ZrVB4 (Immm)

ZrVB4 was modelled from ZrB2 (P6/mmm) by replacing 50% of the Zr by V in an ordered pattern.

How was it computed?
PBEsol: plane-wave DFT (VASP), gave the structure
MACE-MPA-0: machine-learned potential, relaxed for itself

Computing times, on virtual CPUs of a shared server
Method | k-points | One run
PBEsol (VASP) | 12×12×12 | 2.7 min on 1 CPU
r2SCAN (VASP) | 12×12×12 | 6.2 min on 2 CPUs
MACE-MPA-0 | n/a | under 1 s on 1 CPU
One run is the wall time to compute the 6-atom cell from scratch, at fixed geometry with those k-points, plus any analysis of its bands, orbitals and charges, which differs between methods.

The plasma energy is the unscreened one, from the bands' slopes on the Fermi surface, which was sampled on a fine grid of its own, and not on the k-mesh. It is not the plasmon's energy, which is shifted by transitions between bands. Among metals that have been measured, Drude fits to optical data mostly come within 10% of such values for simple and noble metals. They are up to about 40% lower for transition metals and their compounds, and lower still for strongly correlated ones. The mean over directions is a root mean square. The product ρλ of resistivity and mean free path follows from the Fermi surface alone, which was sampled on a fine grid of its own, and not on the k-mesh. It assumes one mean free path λ for all electrons, and gives neither ρ nor λ by itself. The smaller it is, the less resistivity a thin film's or wire's surfaces add. As a guide to real films it is rough: among metals that have been measured, fits to resistivity against thickness match it for some, and are larger for most, at times tenfold. The mean over directions is a harmonic one.

Where are the atoms?
The crystal is orthorhombic, Immm (No. 71), with a = 3.080 Å, b = 5.314 Å, c = 6.576 Å. Its sites are B 8l (0, 0.334, 0.254); V 2a (0, 0, 0); Zr 2c (0, 0, 1/2).

What does the calculation predict?
Property | PBEsol | MACE-MPA-0
Formation energy (eV/atom) | −0.835 | −0.768
Volume per atom (Å³) | 8.97 | 9.16
Drude plasma energy (mean over directions), in eV | 5.16 | n/a
Resistivity times mean free path, ρλ (mean over directions), in 10⁻¹⁶ Ω m² | 9.97 | n/a

It has no band gap in PBEsol, and the states at the Fermi level are mainly V d.

What is known of its stability?
At 0 K, MACE-MPA-0 finds no imaginary vibration in a supercell of 48 atoms. Its PBEsol energy of mixing from ZrB2 and VB2 in the P6/mmm structure is +104 meV/atom.